Cu2PbGeO4 (P-3m1)

This crystal was modelled from Cu2PbSiO4 (P-3m1; itself made from CuAlO2 by substitution) by replacing Si by Ge.

How was it computed?
PBE: plane-wave DFT, gave the structure
MACE-MPA-0: machine-learned potential, relaxed for itself
r2SCAN: meta-GGA DFT, relaxed for itself

Computing times, on virtual CPUs of a shared Intel Xeon (Granite Rapids) server
Method | k-points | One run
PBE | 13×13×3 | 54 s on 1 CPU
r2SCAN | 13×13×3 | 45 s on 1 CPU
MACE-MPA-0 | n/a | under 1 s on 1 CPU
One run is the wall time to compute the 8-atom cell from scratch, at fixed geometry with those k-points, plus any analysis of its bands, orbitals and charges, which differs between methods.

A machine-learned potential finds that this structure, once disturbed, distorts and gains at least 158 meV per atom. The density of states is a broadened average over interpolated bands, and can be 20% or more from the value at the Fermi level itself. The k-mesh alone can make changes of about 3% in the density of states, so its trend here is hardly resolved.

Where are the atoms?
{"space_group": "P-3m1 (No. 164)", "abc_angstrom": [3.467, 3.467, 11.769], "angles": [90, 90, 120], "sites": [["O", "2d", 0.3333, 0.6667, 0.4187], ["O", "2d", 0.3333, 0.6667, 0.1117], ["Ge", "1b", 0, 0, 0.5], ["Cu", "2d", 0.3333, 0.6667, 0.2641], ["Pb", "1a", 0, 0, 0]]}

What does the calculation predict?
Property | Method and value
Formation energy (eV/atom) | PBE gives −0.698, MACE-MPA-0 gives −0.901, r2SCAN gives −0.733
Volume per atom (Å³) | PBE gives 15.32, MACE-MPA-0 gives 14.29, r2SCAN gives 14.54
Bulk modulus (GPa) | MACE-MPA-0 gives 90
Density of states at E_F (states/eV per atom) | PBE gives 0.38, r2SCAN gives 0.36

It has no band gap in PBE.

What is known of its stability?
At 0 K, MACE-MPA-0 finds it unstable, with imaginary vibration at the zone centre (down to 69i cm⁻¹).